Crystal record: Hf4CrN5 (R-3m)

The starting structure is a calculated one, made by putting other elements into a structure from the Materials Project or the Crystallography Open Database and relaxing it with the learned potential PET-OMat.

VASP relaxed the cell in r2SCAN, with PBE PAW potentials (N, Cr, Hf_pv), a 520 eV cutoff, Gaussian smearing of 0.1 eV. A copy was also relaxed with the machine-learned potential PET-OMat-S and BEEF-vdW (VASP).

Computing times, on virtual CPUs of a shared Intel Xeon server
Method | k-points | One run
r2SCAN (VASP) | 10×10×10 | not given
BEEF-vdW (VASP) | 10×10×10 | not given
PET-OMat-S | n/a | under 1 s on 1 CPU
PBEsol+DMFT (w2dynamics) | 12×12×12 | 9.2 min on 8 CPUs
One run is the wall time to compute the 10-atom cell from scratch, at fixed geometry with those k-points, plus any analysis of its bands, orbitals and charges, which differs between methods. DMFT's k-points and times are for primitive cells, which can have fewer atoms, and one run covers its bands and all the iterations of its loop.

r2SCAN tends to overstate a metal's moments. BEEF-vdW is a GGA with nonlocal correlation for dispersion forces, fitted with surface chemistry in mind. The spins were started parallel, and another order may lie lower.

The crystal is trigonal (R-3m). Its primitive cell in extended XYZ format, in Å:
10
Lattice="-1.5793 2.7355 0 1.5793 2.7355 0 -1.5793 -0.9118 -12.6872" pbc="T T T"
N -1.579 0.912 -6.344
N 0 1.824 -8.991
N -1.579 2.736 -3.696
N 0 1.824 -1.129
N -1.579 2.736 -11.558
Cr 0 0 0
Hf 0 1.824 -5.028
Hf -1.579 2.736 -7.659
Hf -1.579 0.912 -10.284
Hf 0 3.647 -2.403

Formation energy (eV/atom): r2SCAN gives −1.738, PET-OMat-S gives −1.537, BEEF-vdW gives −1.416
Spin moment per atom (μB): r2SCAN gives 0.22, BEEF-vdW gives 0.20
Volume per atom (Å³): r2SCAN gives 10.96, PET-OMat-S gives 11.03, BEEF-vdW gives 11.12
Bulk modulus (GPa): PET-OMat-S gives 248

It has no band gap in r2SCAN, and the states at the Fermi level are mainly Hf d and Cr d. Dynamical mean-field theory (PBEsol+DMFT in w2dynamics; U = 5.7 eV and J = 0.7 eV on Cr d; a static U of 6 eV on N p) describes the paramagnet at 600 K. Such results depend on U and J, and some true Mott insulators stay metals. The paramagnet is a bad metal, in which d electrons of Cr scatter too strongly to form quasiparticles, so it has no mass enhancement. It has unscreened d moments of up to 2.2 μB.

At 0 K, PET-OMat-S finds no imaginary vibration in a supercell of 40 atoms.